Relaxed structures: MnFe7

Films of MnFe7 with (010) faces were cut to different thicknesses. Each has the bulk's composition, and bare surfaces. Indices refer to the conventional cell of the ordered crystal (Cmmm). On the cubic axes of the simpler crystal in which Mn and Fe aren't told apart, (010) is of the type {110}. The in-plane lattice was held at the bulk's, and all atoms relaxed.

MnFe7 (Cmmm), spin-polarized, relaxed in r2SCAN (doubtful):
{"group": "Cmmm", "cell": {"a": 2.928, "b": 4.082, "c": 16.315}, "sites": [["Fe", "2a", 0, 0, 0], ["Fe", "4k", 0, 0, 0.245], ["Fe", "4l", 0, 0.5, 0.1225], ["Fe", "4l", 0, 0.5, 0.3686], ["Mn", "2d", 0, 0, 0.5]]}

The (010) surface of MnFe7 (Cmmm), 3.9 Å film, spin-polarized, relaxed in PBEsol (doubtful):
16
Lattice="15.8209 0 0 0 2.7782 0 0 0 14.9652" pbc="T T F"
Fe 1.977 0 6.514
Fe 5.923 0 6.481
Fe 9.898 0 6.481
Fe 13.844 0 6.514
Fe 0 1.389 6.513
Fe 3.966 1.389 6.518
Fe 11.855 1.389 6.518
Mn 7.91 1.389 6.674
Mn 7.91 0 8.292
Fe 3.966 0 8.447
Fe 11.855 0 8.447
Fe 0 0 8.452
Fe 1.977 1.389 8.451
Fe 5.923 1.389 8.484
Fe 9.898 1.389 8.484
Fe 13.844 1.389 8.451

The (010) surface of MnFe7 (Cmmm), 3.9 Å film, spin-polarized, relaxed in r2SCAN (doubtful):
16
Lattice="16.1547 0 0 0 2.8526 0 0 0 14.9652" pbc="T T F"
Mn 8.077 1.426 6.349
Fe 1.958 0 6.489
Fe 14.197 0 6.489
Fe 0 1.426 6.493
Fe 3.911 1.426 6.487
Fe 12.243 1.426 6.487
Fe 5.877 0 6.551
Fe 10.278 0 6.551
Fe 5.877 1.426 8.414
Fe 10.278 1.426 8.414
Fe 0 0 8.473
Fe 3.911 0 8.478
Fe 12.243 0 8.478
Fe 1.958 1.426 8.476
Fe 14.197 1.426 8.476
Mn 8.077 0 8.617

The (010) surface of MnFe7 (Cmmm), 5.9 Å film, spin-polarized, relaxed in PBEsol (doubtful):
24
Lattice="15.8209 0 0 0 2.7782 0 0 0 16.9303" pbc="T T F"
Fe 1.976 0 6.471
Fe 5.932 0 6.501
Fe 9.889 0 6.501
Fe 13.845 0 6.471
Fe 0 1.389 6.477
Fe 3.964 1.389 6.485
Fe 11.857 1.389 6.485
Mn 7.91 1.389 6.587
Fe 0 0 8.465
Fe 3.94 0 8.465
Mn 7.91 0 8.465
Fe 11.881 0 8.465
Fe 1.972 1.389 8.465
Fe 5.908 1.389 8.465
Fe 9.913 1.389 8.465
Fe 13.849 1.389 8.465
Mn 7.91 1.389 10.343
Fe 5.932 0 10.429
Fe 9.889 0 10.429
Fe 3.964 1.389 10.445
Fe 11.857 1.389 10.445
Fe 1.976 0 10.459
Fe 13.845 0 10.459
Fe 0 1.389 10.454

The (010) surface of MnFe7 (Cmmm), 7.9 Å film, spin-polarized, relaxed in PBEsol:
32
Lattice="15.8209 0 0 0 2.7782 0 0 0 18.8955" pbc="T T F"
Fe 1.975 0 6.5
Fe 5.934 0 6.525
Fe 9.887 0 6.525
Fe 13.845 0 6.5
Fe 0 1.389 6.498
Fe 3.962 1.389 6.512
Fe 11.859 1.389 6.512
Mn 7.91 1.389 6.593
Fe 0 0 8.455
Fe 3.953 0 8.46
Mn 7.91 0 8.487
Fe 11.868 0 8.46
Fe 1.974 1.389 8.454
Fe 5.931 1.389 8.467
Fe 9.89 1.389 8.467
Fe 13.847 1.389 8.454
Fe 1.974 0 10.441
Fe 5.931 0 10.429
Fe 9.89 0 10.429
Fe 13.847 0 10.441
Fe 0 1.389 10.441
Fe 3.953 1.389 10.435
Mn 7.91 1.389 10.408
Fe 11.868 1.389 10.435
Mn 7.91 0 12.302
Fe 0 0 12.397
Fe 3.962 0 12.384
Fe 11.859 0 12.384
Fe 1.975 1.389 12.395
Fe 5.934 1.389 12.371
Fe 9.887 1.389 12.371
Fe 13.845 1.389 12.395

The (010) surface of MnFe7 (Cmmm), 9.8 Å film, spin-polarized, relaxed in PBEsol (doubtful):
40
Lattice="15.8209 0 0 0 2.7782 0 0 0 20.8607" pbc="T T F"
Fe 1.959 0 6.497
Fe 5.898 0 6.479
Fe 9.923 0 6.479
Fe 13.862 0 6.497
Fe 0 1.389 6.497
Fe 3.936 1.389 6.481
Fe 11.885 1.389 6.481
Mn 7.91 1.389 6.694
Fe 0 0 8.463
Fe 3.959 0 8.454
Mn 7.91 0 8.486
Fe 11.862 0 8.454
Fe 1.98 1.389 8.46
Fe 5.926 1.389 8.453
Fe 9.895 1.389 8.453
Fe 13.841 1.389 8.46
Fe 1.975 0 10.43
Fe 5.941 0 10.43
Fe 9.88 0 10.43
Fe 13.846 0 10.43
Fe 0 1.389 10.43
Fe 3.96 1.389 10.43
Mn 7.91 1.389 10.43
Fe 11.861 1.389 10.43
Fe 0 0 12.397
Fe 3.959 0 12.407
Mn 7.91 0 12.374
Fe 11.862 0 12.407
Fe 1.98 1.389 12.401
Fe 5.926 1.389 12.407
Fe 9.895 1.389 12.407
Fe 13.841 1.389 12.401
Mn 7.91 1.389 14.166
Fe 1.959 0 14.363
Fe 5.898 0 14.381
Fe 9.923 0 14.381
Fe 13.862 0 14.363
Fe 0 1.389 14.363
Fe 3.936 1.389 14.38
Fe 11.885 1.389 14.38
